Relaxed structures: Fe4Co

Biaxial strain was applied to Fe4Co in the (001) plane. Positive strain is tensile. Indices refer to the conventional cell of the ordered crystal (Fmmm). On the cubic axes of the simpler crystal in which Fe and Co aren't told apart, (001) is of the type {110}. The atoms and the rest of the lattice relaxed, so that the only stress is the imposed one.

Fe4Co (Fmmm), -1% biaxial strain in the (001) plane, spin-polarized, relaxed in PBEsol (Quantum ESPRESSO):
{"group": "Fmmm", "cell": {"a": 2.767, "b": 3.925, "c": 19.982}, "sites": [["Co", "4a", 0, 0, 0], ["Fe", "8i", 0, 0, 0.1997], ["Fe", "8i", 0, 0, 0.4007]]}

Fe4Co (Fmmm), +1% biaxial strain in the (001) plane, spin-polarized, relaxed in PBEsol (Quantum ESPRESSO):
{"group": "Fmmm", "cell": {"a": 2.822, "b": 4.004, "c": 19.685}, "sites": [["Co", "4a", 0, 0, 0], ["Fe", "8i", 0, 0, 0.1997], ["Fe", "8i", 0, 0, 0.4007]]}

Fe4Co (Fmmm), +2% biaxial strain in the (001) plane, spin-polarized, relaxed in PBEsol (Quantum ESPRESSO):
{"group": "Fmmm", "cell": {"a": 2.85, "b": 4.044, "c": 19.534}, "sites": [["Co", "4a", 0, 0, 0], ["Fe", "8i", 0, 0, 0.1997], ["Fe", "8i", 0, 0, 0.4007]]}

Fe4Co (Fmmm), +2% biaxial strain in the (001) plane, other dimensions held, spin-polarized, relaxed in PBEsol (Quantum ESPRESSO):
{"group": "Fmmm", "cell": {"a": 2.85, "b": 4.044, "c": 19.839}, "sites": [["Co", "4a", 0, 0, 0], ["Fe", "8i", 0, 0, 0.1996], ["Fe", "8i", 0, 0, 0.401]]}
